Relaxed structures: Pb2Cd2SnSe5

In Pb2Cd2SnSe5, every Cd atom was replaced by Mg, Zn or Hg. Each began in the structure of Pb2Cd2SnSe5, and the atoms and the lattice relaxed within its symmetry.

Pb2Cd2SnSe5 (R3m), relaxed in PBEsol (VASP):
{"group": "R3m", "cell": {"a": 4.177, "c": 101.28}, "sites": [["Cd", "3a", 0, 0, 0.1993], ["Cd", "3a", 0, 0, 0.3015], ["Cd", "3a", 0, 0, 0.6993], ["Cd", "3a", 0, 0, 0.7997], ["Pb", "3a", 0, 0, 0.3991], ["Pb", "3a", 0, 0, 0.4995], ["Pb", "3a", 0, 0, 0.6017], ["Pb", "3a", 0, 0, 0.8991], ["Se", "3a", 0, 0, 0.0474], ["Se", "3a", 0, 0, 0.1478], ["Se", "3a", 0, 0, 0.2504], ["Se", "3a", 0, 0, 0.3508], ["Se", "3a", 0, 0, 0.4513], ["Se", "3a", 0, 0, 0.5474], ["Se", "3a", 0, 0, 0.6499], ["Se", "3a", 0, 0, 0.7505], ["Se", "3a", 0, 0, 0.851], ["Se", "3a", 0, 0, 0.9534], ["Sn", "3a", 0, 0, 0.0004], ["Sn", "3a", 0, 0, 0.1007]]}

Pb2Hg2SnSe5 (R3m), unstable to distortion according to a learned potential, relaxed in PBEsol (VASP):
{"group": "R3m", "cell": {"a": 4.203, "c": 100.645}, "sites": [["Hg", "3a", 0, 0, 0.2004], ["Hg", "3a", 0, 0, 0.3007], ["Hg", "3a", 0, 0, 0.6985], ["Hg", "3a", 0, 0, 0.8008], ["Pb", "3a", 0, 0, 0.1009], ["Pb", "3a", 0, 0, 0.3983], ["Pb", "3a", 0, 0, 0.5006], ["Pb", "3a", 0, 0, 0.6009], ["Se", "3a", 0, 0, 0.0468], ["Se", "3a", 0, 0, 0.1494], ["Se", "3a", 0, 0, 0.2494], ["Se", "3a", 0, 0, 0.3492], ["Se", "3a", 0, 0, 0.4521], ["Se", "3a", 0, 0, 0.5495], ["Se", "3a", 0, 0, 0.6499], ["Se", "3a", 0, 0, 0.7495], ["Se", "3a", 0, 0, 0.852], ["Se", "3a", 0, 0, 0.9522], ["Sn", "3a", 0, 0, 0.8993], ["Sn", "3a", 0, 0, 0.9996]]}

Pb2Zn2SnSe5 (R3m), held on the lattice of Pb2Cd2SnSe5, relaxed in PBEsol (VASP):
{"group": "R3m", "cell": {"a": 4.178, "c": 101.126}, "sites": [["Pb", "3a", 0, 0, 0.1003], ["Pb", "3a", 0, 0, 0.3965], ["Pb", "3a", 0, 0, 0.4994], ["Pb", "3a", 0, 0, 0.6005], ["Se", "3a", 0, 0, 0.0466], ["Se", "3a", 0, 0, 0.1496], ["Se", "3a", 0, 0, 0.2508], ["Se", "3a", 0, 0, 0.3527], ["Se", "3a", 0, 0, 0.4556], ["Se", "3a", 0, 0, 0.549], ["Se", "3a", 0, 0, 0.6502], ["Se", "3a", 0, 0, 0.7507], ["Se", "3a", 0, 0, 0.8548], ["Se", "3a", 0, 0, 0.956], ["Sn", "3a", 0, 0, 0.8979], ["Sn", "3a", 0, 0, 0.999], ["Zn", "3a", 0, 0, 0.1976], ["Zn", "3a", 0, 0, 0.2988], ["Zn", "3a", 0, 0, 0.6959], ["Zn", "3a", 0, 0, 0.7985]]}
